Relaxed structures from a DFT study of Ge on Zn's site in ZnSe (F-43m)

They can include metastable forms and reference structures, such as a clean host or a free molecule. Learned potentials proposed many of the starting structures, and made any amorphous part.

A periodic cell (GeSe27Zn26), relaxed in DD-RSH-CAM:
54
Lattice="-8.4998 0 8.4998 0 8.4998 8.4998 -8.4998 8.4998 0" pbc="T T T"
Zn -2.802 2.809 0.018
Zn -0.022 2.839 2.824
Zn -5.684 2.893 2.802
Zn -2.917 0.055 2.907
Se -4.247 4.268 4.24
Se -7.095 7.093 4.23
Se -9.923 9.934 4.261
Zn -5.576 0.06 5.569
Zn -5.667 5.695 5.648
Zn -8.465 2.813 5.682
Zn -2.812 2.885 5.671
Zn -8.504 8.509 5.661
Se -7.073 4.265 7.07
Se -9.914 7.078 7.075
Se -4.248 7.085 7.085
Se -12.722 9.937 7.064
Se -7.084 9.915 7.081
Se -9.898 12.798 7.089
Zn -5.659 2.844 8.464
Zn -2.884 5.643 8.515
Zn -8.496 5.675 8.493
Zn -11.325 8.51 8.484
Zn -5.667 8.508 8.499
Zn -8.495 11.354 8.489
Ge -8.435 16.755 8.543
Se -9.917 4.262 9.913
Se -12.753 7.087 9.89
Se -7.075 7.076 9.913
Se -9.904 9.918 9.901
Se -4.27 9.937 9.919
Se -15.563 9.967 9.917
Se -12.765 12.7 9.919
Se -7.098 12.809 9.887
Se -10.138 15.489 10.107
Zn -11.337 5.692 11.321
Zn -14.165 8.508 11.317
Zn -8.488 8.508 11.319
Zn -11.328 11.315 11.337
Zn -14.166 14.15 11.32
Zn -8.538 14.151 11.367
Se -9.898 7.082 12.739
Se -7.067 9.936 12.715
Se -15.566 12.698 12.719
Se -12.742 15.534 12.745
Se -12.728 9.877 12.757
Se -9.904 12.69 12.781
Zn -8.468 5.639 14.102
Zn -11.301 8.49 14.183
Zn -14.149 11.313 14.157
Zn -11.317 14.145 14.165
Se -15.367 15.482 15.342
Se -9.862 9.884 15.62
Se -12.701 12.688 15.576
Zn -14.112 14.144 16.945
